Orthorhombic ZrCoP from first principles

The starting structure is Materials Project mp-8418.

Method
VASP relaxed the atoms and the lattice in PBE, with PBE PAW potentials (P, Co, Zr_sv), a 520 eV cutoff, Gaussian smearing of 0.1 eV and 4×7×4 k-points along the computed cell's own vectors. The spins are collinear and spin–orbit coupling is left out, so no moment has an orbital part. An atom's moment is the part within a sphere round it, so the atoms' moments needn't add up to the cell's.

Computing times, on virtual CPUs of a shared Intel Xeon server
Method | k-points | Work | Runs | Total CPU time
PBE (VASP) | 4×7×4 | 1 cell of 12 atoms, relaxed | 6 | 2.4 h
A total includes any relaxation, mostly from another method's geometry, and further runs for band edges, spin states, other properties or references, whose cells and meshes can differ.

The PBE formation energy is against the pure elements, each relaxed by the same method, and has no fitted corrections. In a test on known compounds, such values lay typically 0.05 eV per atom from measured enthalpies, and over 0.18 in one case of ten. It doesn't show whether the crystal is stable against other compounds.

Structure
The crystal is orthorhombic (Pnma). Its 12-atom cell in POSCAR format:
ZrCoP
1.0
6.3369 0 0
0 3.697 0
0 0 7.1517
P Co Zr
4 4 4
Direct
0.775 0.25 0.3869
0.275 0.25 0.1131
0.225 0.75 0.6131
0.725 0.75 0.8869
0.3616 0.75 0.9392
0.1384 0.25 0.4392
0.8616 0.75 0.5608
0.6384 0.25 0.0608
0.519 0.25 0.6835
0.019 0.25 0.8165
0.981 0.75 0.1835
0.481 0.75 0.3165

Spin moments in μB, in the same order of atoms:
PBE: 0.00 0.00 0.00 0.00 0.00 0.00 0.00 0.00 0.00 0.00 0.00 0.00

Results
Property | Method and value
Net spin moment of the 12-atom cell | PBE gives 0.00 μB
Formation energy | PBE gives −1.181 eV/atom
Volume | PBE gives 13.96 Å³ per atom

In PBE the state given has no atom with a moment of 0.1 μB or more, and no gap or one of under 0.1 eV. Its spins started with sizes of 2.5 μB on Co. The crystal was first relaxed from a start with parallel spins, and two other patterns of signs were then tried at that geometry. Both ended with much the same moments as the first. An order that wasn't tried may lie lower. The relaxation kept the symmetry of the atoms and their starting spins. Any distortions of under 0.02 Å were then averaged out.